Relaxed structures: Zr4AuGaN2

In Zr4AuGaN2, every Ga atom was replaced by Al or In. Each began in the structure of Zr4AuGaN2, and the atoms and the lattice relaxed within its symmetry.

Zr4AuGaN2 (P-6m2), relaxed in MS-B86bl (VASP):
{"group": "P-6m2", "cell": {"a": 3.282, "c": 13.965}, "sites": [["Au", "1e", "2/3", "1/3", 0], ["Ga", "1b", 0, 0, 0.5], ["N", "2h", "1/3", "2/3", 0.2496], ["Zr", "2g", 0, 0, 0.1604], ["Zr", "2i", "2/3", "1/3", 0.3402]]}

Zr4AuGaN2 (P-6m2), relaxed in r2SCAN+SOC (our DFT code):
{"group": "P-6m2", "cell": {"a": 3.287, "c": 13.921}, "sites": [["Au", "1e", "2/3", "1/3", 0], ["Ga", "1b", 0, 0, 0.5], ["N", "2h", "1/3", "2/3", 0.2495], ["Zr", "2g", 0, 0, 0.1603], ["Zr", "2i", "2/3", "1/3", 0.3404]]}

Zr4AuGaN2 (P-6m2), relaxed in HSE06 (our DFT code):
{"group": "P-6m2", "cell": {"a": 3.271, "c": 13.98}, "sites": [["Au", "1e", "2/3", "1/3", 0], ["Ga", "1b", 0, 0, 0.5], ["N", "2h", "1/3", "2/3", 0.2496], ["Zr", "2g", 0, 0, 0.1615], ["Zr", "2i", "2/3", "1/3", 0.3395]]}

Zr4AuGaN2 (P-6m2), relaxed in LDA (SIESTA):
{"group": "P-6m2", "cell": {"a": 3.233, "c": 13.807}, "sites": [["Au", "1e", "2/3", "1/3", 0], ["Ga", "1b", 0, 0, 0.5], ["N", "2h", "1/3", "2/3", 0.2504], ["Zr", "2g", 0, 0, 0.1606], ["Zr", "2i", "2/3", "1/3", 0.3409]]}

Zr4AuAlN2 (P-6m2), relaxed in PBEsol (our DFT code):
{"group": "P-6m2", "cell": {"a": 3.248, "c": 14.074}, "sites": [["Al", "1b", 0, 0, 0.5], ["Au", "1e", "2/3", "1/3", 0], ["N", "2h", "1/3", "2/3", 0.2469], ["Zr", "2g", 0, 0, 0.1591], ["Zr", "2i", "2/3", "1/3", 0.3363]]}

Zr4AuAlN2 (P-6m2), relaxed in r2SCAN+SOC (our DFT code):
{"group": "P-6m2", "cell": {"a": 3.277, "c": 14.13}, "sites": [["Al", "1b", 0, 0, 0.5], ["Au", "1e", "2/3", "1/3", 0], ["N", "2h", "1/3", "2/3", 0.2458], ["Zr", "2g", 0, 0, 0.1582], ["Zr", "2i", "2/3", "1/3", 0.3366]]}

Zr4AuAlN2 (P-6m2), relaxed in HSE06 (our DFT code):
{"group": "P-6m2", "cell": {"a": 3.265, "c": 14.138}, "sites": [["Al", "1b", 0, 0, 0.5], ["Au", "1e", "2/3", "1/3", 0], ["N", "2h", "1/3", "2/3", 0.2465], ["Zr", "2g", 0, 0, 0.1597], ["Zr", "2i", "2/3", "1/3", 0.3365]]}

Zr4AuInN2 (P-6m2), relaxed in PBEsol (our DFT code):
{"group": "P-6m2", "cell": {"a": 3.275, "c": 14.27}, "sites": [["Au", "1e", "2/3", "1/3", 0], ["In", "1b", 0, 0, 0.5], ["N", "2h", "1/3", "2/3", 0.2419], ["Zr", "2g", 0, 0, 0.156], ["Zr", "2i", "2/3", "1/3", 0.3281]]}

Zr4AuInN2 (P-6m2), relaxed in MS-B86bl (VASP):
{"group": "P-6m2", "cell": {"a": 3.304, "c": 14.355}, "sites": [["Au", "1e", "2/3", "1/3", 0], ["In", "1b", 0, 0, 0.5], ["N", "2h", "1/3", "2/3", 0.2411], ["Zr", "2g", 0, 0, 0.1549], ["Zr", "2i", "2/3", "1/3", 0.328]]}

Zr4AuInN2 (P-6m2), relaxed in r2SCAN+SOC (our DFT code):
{"group": "P-6m2", "cell": {"a": 3.307, "c": 14.335}, "sites": [["Au", "1e", "2/3", "1/3", 0], ["In", "1b", 0, 0, 0.5], ["N", "2h", "1/3", "2/3", 0.2407], ["Zr", "2g", 0, 0, 0.1548], ["Zr", "2i", "2/3", "1/3", 0.3279]]}

Zr4AuInN2 (P-6m2), relaxed in HSE06 (our DFT code):
{"group": "P-6m2", "cell": {"a": 3.293, "c": 14.353}, "sites": [["Au", "1e", "2/3", "1/3", 0], ["In", "1b", 0, 0, 0.5], ["N", "2h", "1/3", "2/3", 0.2416], ["Zr", "2g", 0, 0, 0.1563], ["Zr", "2i", "2/3", "1/3", 0.3277]]}

Zr4AuInN2 (P-6m2), relaxed in LDA (SIESTA):
{"group": "P-6m2", "cell": {"a": 3.251, "c": 14.208}, "sites": [["Au", "1e", "2/3", "1/3", 0], ["In", "1b", 0, 0, 0.5], ["N", "2h", "1/3", "2/3", 0.2419], ["Zr", "2g", 0, 0, 0.1553], ["Zr", "2i", "2/3", "1/3", 0.3287]]}
